Relaxed structures: TiCo2Sn

The amount of Ni in TiCo2Sn was varied, by putting it in place of one Co atom in cells of 32, 16 and 8 atoms. In each cell the atoms and the lattice relaxed.

Ni substituting for Co in TiCo2Sn (Fm-3m), 6.25% Ni, spin-polarized, relaxed in PBEsol (VASP):
{"group": "F-43m", "cell": {"a": 12.007}, "sites": [["Co", "4b", 0, 0, 0.5], ["Co", "4c", 0.25, 0.25, 0.25], ["Co", "4d", 0.25, 0.25, 0.75], ["Co", "24f", 0, 0, 0.2514], ["Co", "24g", 0.0002, 0.25, 0.25], ["Ni", "4a", 0, 0, 0], ["Sn", "16e", 0.1245, 0.1245, 0.1245], ["Sn", "16e", 0.1249, 0.1249, 0.6249], ["Ti", "16e", 0.1247, 0.1247, 0.3753], ["Ti", "16e", 0.1252, 0.1252, 0.8748]]}

Ni substituting for Co in TiCo2Sn (Fm-3m), 12.5% Ni, spin-polarized, relaxed in PBEsol (VASP):
{"group": "P-43m", "cell": {"a": 6.007}, "sites": [["Co", "1b", 0.5, 0.5, 0.5], ["Co", "3c", 0, 0.5, 0.5], ["Co", "3d", 0, 0, 0.5], ["Ni", "1a", 0, 0, 0], ["Sn", "4e", 0.2491, 0.2491, 0.2491], ["Ti", "4e", 0.2508, 0.2508, 0.7492]]}

Ni substituting for Co in TiCo2Sn (Fm-3m), 25% Ni, spin-polarized, relaxed in PBEsol (VASP):
8
Lattice="-3.0038 -3.0038 0 -3.0038 3.0038 0 0 0 -6.0128" pbc="T T T"
Sn 0 0 -6.001
Ni -1.502 -1.502 -4.51
Co -1.502 1.502 -4.51
Sn -3.004 0 -3.018
Ti 0 0 -2.998
Co -1.502 -1.502 -1.503
Co -1.502 1.502 -1.503
Ti -3.004 0 -0.008
